Crystal record: MgSn2ZnTe4 (P2/m)

MgSn2ZnTe4 was derived from MgSn2HgTe4 (P2/m) by replacing Hg by Zn.

Method
We optimised the atoms and lattice with plane-wave r2SCAN in VASP, keeping the symmetry. For comparison we relaxed it with PBEsol (VASP) and the machine-learned potential PET-MAD-S 1.6.

Computing times, on virtual CPUs of a shared AMD EPYC server
Method | k-points | One run
r2SCAN (VASP) | 5×8×5 | not given
r2SCAN (GPAW) | 5×8×5 | 6.5 min on 8 CPUs
PBEsol (VASP) | 5×8×5 | not given
OFR2 (VASP) | 5×8×5 | not given
HSE06 (VASP) | 3×5×3 | not given
PET-MAD-S 1.6 | n/a | under 1 s on 1 CPU
One run is the wall time to compute the 8-atom cell from scratch, at fixed geometry with those k-points, plus any analysis of its bands, orbitals and charges, which differs between methods.

A machine-learned potential finds that this structure, once disturbed, distorts and gains at least 52 meV per atom.

Structure
data_MgSn2ZnTe4
_symmetry_space_group_name_H-M 'P2/m'
_symmetry_Int_Tables_number 10
_cell_length_a 7.497
_cell_length_b 4.313
_cell_length_c 7.509
_cell_angle_alpha 90
_cell_angle_beta 109.55
_cell_angle_gamma 90
loop_
_atom_site_label
_atom_site_fract_x
_atom_site_fract_y
_atom_site_fract_z
Mg1 0 0 0
Sn1 0 0.5 0.5
Sn2 0.5 0 0.5
Te1 0.7372 0 0.2236
Te2 0.2449 0.5 0.2269
Zn1 0.5 0.5 0

Mg has 6 Te at 2.97 to 2.99 Å; Zn has 6 Te at 2.94 to 2.96 Å; Sn has 6 Te at 3.14 to 3.18 Å.

Properties
Property | Method and value
Formation energy (eV/atom) | r2SCAN gives −0.402, PBEsol gives −0.364, PET-MAD-S 1.6 gives −0.428
Volume per atom (Å³) | r2SCAN gives 28.60, PBEsol gives 27.62, PET-MAD-S 1.6 gives 28.52
Bulk modulus (GPa) | PET-MAD-S 1.6 gives 44

It has no band gap in r2SCAN.

Stability
At 0 K, PET-MAD-S 1.6 finds it unstable, with imaginary vibration at the zone centre (down to 47i cm⁻¹).